Relaxed structures: BiI

One point defect at a time was put into BiI: I vacancy (site 3 of 4); Bi vacancy (site 4 of 4). The perfect cell has 32 atoms. Its lattice was held, and the atoms relaxed.

BiI (P-1), relaxed in r2SCAN+D3(BJ):
{"group": "P-1", "cell": {"a": 4.377, "b": 7.666, "c": 20.279, "alpha": 93.17, "beta": 90.0, "gamma": 106.59}, "sites": [["Bi", "2i", 0.002, 0.0042, 0.1051], ["Bi", "2i", 0.0541, 0.1096, 0.2533], ["Bi", "2i", 0.2585, 0.5137, 0.6065], ["Bi", "2i", 0.305, 0.6083, 0.7555], ["I", "2i", 0.1061, 0.2162, 0.4386], ["I", "2i", 0.3633, 0.7264, 0.9403], ["I", "2i", 0.3653, 0.7306, 0.1467], ["I", "2i", 0.3841, 0.7717, 0.366]]}

BiI (P-1), relaxed in rVV10:
{"group": "P-1", "cell": {"a": 4.466, "b": 7.595, "c": 20.212, "alpha": 88.32, "beta": 90.0, "gamma": 72.9}, "sites": [["Bi", "2i", 0.0022, 0.9972, 0.1037], ["Bi", "2i", 0.0529, 0.8941, 0.2544], ["Bi", "2i", 0.2542, 0.4944, 0.6067], ["Bi", "2i", 0.3026, 0.3954, 0.7578], ["I", "2i", 0.1068, 0.7829, 0.4414], ["I", "2i", 0.3585, 0.2816, 0.9435], ["I", "2i", 0.3612, 0.2794, 0.1478], ["I", "2i", 0.393, 0.2111, 0.3653]]}

BiI (P-1), relaxed in r2SCAN+rVV10:
{"group": "P-1", "cell": {"a": 4.375, "b": 7.631, "c": 20.185, "alpha": 93.21, "beta": 90.0, "gamma": 106.66}, "sites": [["Bi", "2i", 0.0002, 0.0014, 0.1045], ["Bi", "2i", 0.052, 0.1064, 0.2534], ["Bi", "2i", 0.2598, 0.5151, 0.6059], ["Bi", "2i", 0.3063, 0.6099, 0.7556], ["I", "2i", 0.1039, 0.213, 0.4389], ["I", "2i", 0.3633, 0.7275, 0.1472], ["I", "2i", 0.3641, 0.7271, 0.9408], ["I", "2i", 0.3833, 0.7713, 0.3659]]}

A neutral I vacancy (site 3 of 4) in BiI (P-1), 32-atom cell, spin-polarized, relaxed in r2SCAN+D3(BJ):
31
Lattice="-7.3469 2.1884 0.0195 0 8.7537 0 1.1159 4.3768 -20.2485" pbc="T T T"
I -4.281 8.74 -18.989
I -4.333 13.145 -19.032
Bi -6.345 6.586 -18.107
Bi -6.332 10.922 -18.125
I -1.103 10.936 -17.527
I -1.063 6.573 -17.279
Bi -3.698 8.755 -15.275
Bi -3.673 13.134 -15.284
Bi -5.77 6.554 -15.1
Bi -5.769 10.958 -15.113
I -1.016 6.576 -12.85
I -1.025 10.941 -12.907
Bi -3.13 4.38 -12.273
Bi -3.147 8.761 -12.262
I -5.152 6.564 -11.319
I -5.169 10.955 -11.346
I -1.083 4.365 -8.861
I -1.085 8.713 -8.879
Bi -3.116 6.544 -7.904
Bi -3.089 10.919 -7.94
I -5.226 8.733 -7.356
I -5.221 4.349 -7.338
Bi -0.438 8.738 -5.176
Bi -0.424 4.318 -5.092
Bi -2.536 2.153 -4.924
Bi -2.489 6.519 -4.884
I -5.099 4.291 -2.872
I -5.138 8.675 -2.942
Bi -7.079 11.009 -2.202
Bi -0.189 4.734 -2.115
I -1.829 2.185 -1.228

A neutral I vacancy (site 3 of 4) in BiI (P-1), 32-atom cell, spin-polarized, relaxed in rVV10:
31
Lattice="-7.2591 2.2332 -0.0778 0 8.9327 0 0.8346 4.4663 -20.1945" pbc="T T T"
I -4.388 8.899 -19.086
I -4.435 13.408 -19.12
Bi -6.486 6.708 -18.207
Bi -6.469 11.134 -18.229
I -1.371 11.146 -17.575
I -1.311 6.698 -17.235
Bi -3.785 8.927 -15.356
Bi -3.757 13.395 -15.36
Bi -5.887 11.176 -15.158
Bi -5.886 6.679 -15.142
I -1.034 11.16 -12.939
I -1.013 6.709 -12.841
Bi -3.165 4.469 -12.3
Bi -3.185 8.937 -12.293
I -5.207 6.695 -11.305
I -5.223 11.18 -11.336
I -1.241 4.454 -8.897
I -1.243 8.881 -8.908
Bi -3.295 6.672 -7.891
Bi -3.26 11.139 -7.933
I -5.44 4.43 -7.392
I -5.434 8.911 -7.375
Bi -0.545 8.924 -5.162
Bi -0.499 4.421 -5.097
Bi -2.653 2.224 -4.863
Bi -2.607 6.648 -4.809
I -5.067 4.461 -2.962
I -5.038 8.891 -3.012
Bi -7.068 11.198 -2.242
Bi -0.172 4.812 -2.069
I -1.897 2.262 -1.175

A neutral I vacancy (site 3 of 4) in BiI (P-1), 32-atom cell, spin-polarized, relaxed in r2SCAN+rVV10:
31
Lattice="-7.3108 2.1874 0.0222 0 8.7495 0 1.1181 4.3748 -20.1538" pbc="T T T"
I -4.297 13.14 -18.951
I -4.25 8.734 -18.916
Bi 0.995 4.396 -18.058
Bi -6.302 10.917 -18.053
I -1.107 10.93 -17.44
I -1.065 6.571 -17.192
Bi -3.668 8.751 -15.209
Bi -3.644 13.129 -15.217
Bi -5.743 6.551 -15.028
Bi -5.741 10.953 -15.041
I -0.99 6.574 -12.784
I -1 10.937 -12.842
Bi -3.105 4.379 -12.205
Bi -3.122 8.758 -12.195
I -5.131 6.562 -11.257
I -5.148 10.952 -11.286
I -1.065 4.359 -8.823
I -1.067 8.703 -8.841
Bi -3.102 6.536 -7.872
Bi -3.075 10.909 -7.907
I -5.209 4.342 -7.312
I -5.212 8.724 -7.32
Bi -0.412 4.312 -5.066
Bi -0.43 8.733 -5.149
Bi -2.53 2.151 -4.889
Bi -2.479 6.511 -4.85
I -5.066 4.306 -2.871
I -5.095 8.675 -2.929
Bi -7.032 11.005 -2.174
Bi -0.179 4.735 -2.088
I -1.824 2.189 -1.208

A neutral Bi vacancy (site 4 of 4) in BiI (P-1), 32-atom cell, relaxed in r2SCAN+D3(BJ):
31
Lattice="-7.3469 2.1884 0.0195 0 8.7537 0 1.1159 4.3768 -20.2485" pbc="T T T"
I -4.315 12.848 -19.152
I -4.239 8.479 -19.059
Bi -6.302 6.305 -18.163
Bi -6.299 10.657 -18.133
I -1.06 10.667 -17.551
I -1.047 6.286 -17.41
Bi -3.664 8.481 -15.27
Bi -3.645 12.874 -15.32
Bi -5.746 6.284 -15.148
Bi -5.728 10.692 -15.123
I -1.027 10.678 -13.084
I -0.983 6.32 -12.88
Bi -3.089 4.127 -12.291
Bi -3.117 8.488 -12.252
I -5.11 6.308 -11.368
I -5.127 10.713 -11.313
I -1.258 3.662 -9.175
I -2.029 7.857 -8.334
Bi -3.511 10.953 -7.895
I -5.092 4.614 -7.385
I -5.702 8.805 -7.15
Bi -0.513 4.869 -5.517
Bi -2.537 7.157 -5.531
Bi -0.345 9.255 -5.291
Bi -2.49 2.562 -5.054
I -5.012 4.972 -3.047
I -4.965 9.352 -3.039
Bi -7.111 7.18 -2.497
Bi -7.101 2.774 -2.268
I -1.88 7.146 -1.697
I -1.717 2.794 -1.325

A neutral Bi vacancy (site 4 of 4) in BiI (P-1), 32-atom cell, relaxed in rVV10:
31
Lattice="-7.2591 2.2332 -0.0778 0 8.9327 0 0.8346 4.4663 -20.1945" pbc="T T T"
I -4.458 13.129 -19.216
I -4.392 8.675 -19.148
Bi -6.464 6.445 -18.228
Bi -6.476 10.892 -18.207
I -1.346 10.908 -17.478
I -1.333 6.428 -17.349
Bi -3.74 8.69 -15.303
Bi -3.723 13.164 -15.346
Bi -5.845 6.443 -15.161
Bi -5.838 10.937 -15.146
I -1.003 10.942 -13.002
I -0.974 6.49 -12.869
Bi -3.115 4.261 -12.258
Bi -3.147 8.7 -12.228
I -5.147 6.484 -11.306
I -5.203 10.966 -11.325
I -1.28 4.052 -9.16
I -1.951 8.1 -8.505
Bi -3.495 11.201 -7.979
I -5.319 4.604 -7.501
I -5.619 8.977 -7.253
Bi -2.703 7.21 -5.719
Bi -0.656 4.869 -5.589
Bi -0.498 9.374 -5.303
Bi -2.659 2.569 -5.013
I -5.031 5.014 -3.164
I -4.995 9.447 -3.083
Bi 0.078 5.015 -2.509
Bi -7.15 2.741 -2.313
I -2.027 7.22 -1.586
I -1.879 2.769 -1.263

A neutral Bi vacancy (site 4 of 4) in BiI (P-1), 32-atom cell, relaxed in r2SCAN+rVV10:
31
Lattice="-7.3108 2.1874 0.0222 0 8.7495 0 1.1181 4.3748 -20.1538" pbc="T T T"
I -4.271 12.865 -19.072
I -4.193 8.496 -18.978
Bi -6.26 6.323 -18.091
Bi -6.257 10.671 -18.06
I -1.049 10.683 -17.46
I -1.036 6.304 -17.314
Bi -3.61 12.884 -15.251
Bi -3.629 8.494 -15.198
Bi -5.712 6.298 -15.073
Bi -5.694 10.704 -15.047
I -1.005 10.69 -13.015
I -0.962 6.331 -12.811
Bi -3.069 4.141 -12.217
Bi -3.095 8.5 -12.176
I -5.091 6.322 -11.302
I -5.114 10.724 -11.253
I -1.237 3.69 -9.125
I -2.016 7.852 -8.313
Bi -3.488 10.935 -7.866
I -5.073 4.605 -7.349
I -5.675 8.798 -7.134
Bi -0.512 4.835 -5.501
Bi -2.539 7.124 -5.511
Bi -0.345 9.225 -5.269
Bi -2.491 2.536 -5.016
I -4.98 4.941 -3.041
I -4.936 9.316 -3.037
Bi -7.08 7.147 -2.479
Bi -7.064 2.744 -2.244
I -1.884 7.115 -1.681
I -1.721 2.759 -1.3
